Relaxed structures: Fe3AlC

In Fe3AlC, every Al atom was replaced by Zn or Ga. Each began in the structure of Fe3AlC, and the atoms and the lattice relaxed within its symmetry.

Fe3ZnC (Pm-3m), spin-polarized, relaxed in PBEsol (GPAW):
{"group": "Pm-3m", "cell": {"a": 3.739}, "sites": [["C", "1b", 0.5, 0.5, 0.5], ["Fe", "3c", 0, 0.5, 0.5], ["Zn", "1a", 0, 0, 0]]}

Fe3GaC (Pm-3m), spin-polarized, relaxed in PBEsol (GPAW):
{"group": "Pm-3m", "cell": {"a": 3.735}, "sites": [["C", "1b", 0.5, 0.5, 0.5], ["Fe", "3c", 0, 0.5, 0.5], ["Ga", "1a", 0, 0, 0]]}
